Magnetic moments of NaRh3Cr2O8 (R3m)

The starting structure is that of LiRh3Fe2O8 (R3m), with Fe replaced by Cr, and Li replaced by Na.

VASP relaxed the atoms and the lattice in PBE+U, with PBE PAW potentials (O, Na_pv, Cr_pv, Rh_pv), a 520 eV cutoff, Gaussian smearing of 0.05 eV, U = 3.7 eV on Cr d and 4×4×4 k-points along the computed cell's own vectors. r2SCAN was run once at that geometry, with no U, from the same starting spins. Its potential for Cr has the 3p shell in the core. The spins are collinear and spin–orbit coupling is left out, so no moment has an orbital part. An atom's moment is the part within a sphere round it, so the atoms' moments needn't add up to the cell's. In a test, such moments on V to Ni lay typically 0.2 to 0.4 μB from measured ordered moments. In a test, a search of spin orders like the one below ended with antiparallel spins for three in four known antiferromagnets, and with parallel ones for seven in eight ferromagnets.

Computing times, on virtual CPUs of a shared server
Method | k-points | Work | Runs | Total CPU time
PBE+U (VASP) | 4×4×4 | 1 cell of 28 atoms, relaxed | 11 | 5.1 h
r2SCAN (VASP) | 4×4×4 | 1 cell of 28 atoms, fixed geometry | 1 | 81 min
A total includes any relaxation, mostly from another method's geometry, and further runs for band edges, spin states, other properties or references, whose cells and meshes can differ.

A machine-learned potential finds that the relaxed structure, once disturbed, distorts and gains about 10 meV per atom or more. In a metal, r2SCAN tends to overstate moments. The PBE+U formation energy is against the pure elements, each relaxed by the same method but with no U on Cr. It includes the fitted corrections of Wang et al. (2021) that the Materials Project uses: −0.687 eV for each O and −1.999 eV for each Cr. In a test on known compounds, such values lay typically 0.05 eV per atom from measured enthalpies, and over 0.18 in one case of ten. It doesn't show whether the crystal is stable against other compounds.

The crystal is trigonal (R3m). Its 28-atom cell in JSON:
{"lattice_angstrom": [[-6.2728, 0.0, 0.0], [-3.1364, 5.4324, 0.0], [0.0, -3.6216, -9.7361]], "species": ["O", "O", "O", "O", "O", "O", "O", "O", "O", "O", "O", "O", "O", "O", "O", "O", "Na", "Na", "Cr", "Cr", "Cr", "Cr", "Rh", "Rh", "Rh", "Rh", "Rh", "Rh"], "fractional": [[0.1966, 0.6069, 0.4103], [0.4094, 0.1812, 0.196], [0.9852, 0.6054, 0.196], [0.4094, 0.6054, 0.196], [0.4318, 0.1364, 0.7046], [0.2076, 0.5848, 0.9313], [0.6536, 0.1389, 0.9313], [0.2076, 0.1389, 0.9313], [0.6966, 0.6069, 0.9103], [0.9094, 0.1812, 0.696], [0.4852, 0.6054, 0.696], [0.9094, 0.6054, 0.696], [0.9318, 0.1364, 0.2046], [0.7076, 0.5848, 0.4313], [0.1536, 0.1389, 0.4313], [0.7076, 0.1389, 0.4313], [0.1224, 0.7552, 0.6328], [0.6224, 0.7552, 0.1328], [0.3125, 0.3751, 0.0626], [0.0002, 0.9996, 0.9994], [0.8125, 0.3751, 0.5626], [0.5002, 0.9996, 0.4994], [0.065, 0.8699, 0.3112], [0.5588, 0.3762, 0.3112], [0.065, 0.3762, 0.3112], [0.565, 0.8699, 0.8112], [0.0588, 0.3762, 0.8112], [0.565, 0.3762, 0.8112]]}

Spin moments in μB, in the same order of atoms:
PBE+U: 0.00 0.00 0.00 0.00 0.05 −0.06 −0.06 −0.06 0.00 0.00 0.00 0.00 −0.05 0.06 0.06 0.06 0.00 0.00 2.99 3.60 −2.99 −3.60 0.15 0.15 0.15 −0.15 −0.15 −0.15
r2SCAN: 0.01 0.00 0.00 0.00 0.07 −0.05 −0.05 −0.05 −0.01 0.00 0.00 0.00 −0.07 0.05 0.05 0.05 0.00 0.00 2.89 3.40 −2.89 −3.40 0.07 0.07 0.07 −0.07 −0.07 −0.07

Net spin moment of the 28-atom cell: PBE+U gives 0.00 μB, r2SCAN gives 0.00 μB
Formation energy: PBE+U gives −1.579 eV/atom
Volume: PBE+U gives 11.85 Å³ per atom

In PBE+U the state given has antiparallel spins that cancel, and no gap or one of under 0.1 eV. Its spins started with sizes of 4 μB on Cr. The cell was doubled to hold this order. The crystal was first relaxed from a start with parallel spins, and two other patterns of signs were then tried at that geometry. The lower lay 11 meV per atom of Cr below the first state, so it was relaxed in its turn and is the one given. The first had parallel spins, with a net moment of 12.01 μB for this cell. An order that wasn't tried may lie lower. The relaxation kept the symmetry of the atoms and their starting spins. Any distortions of under 0.02 Å were then averaged out.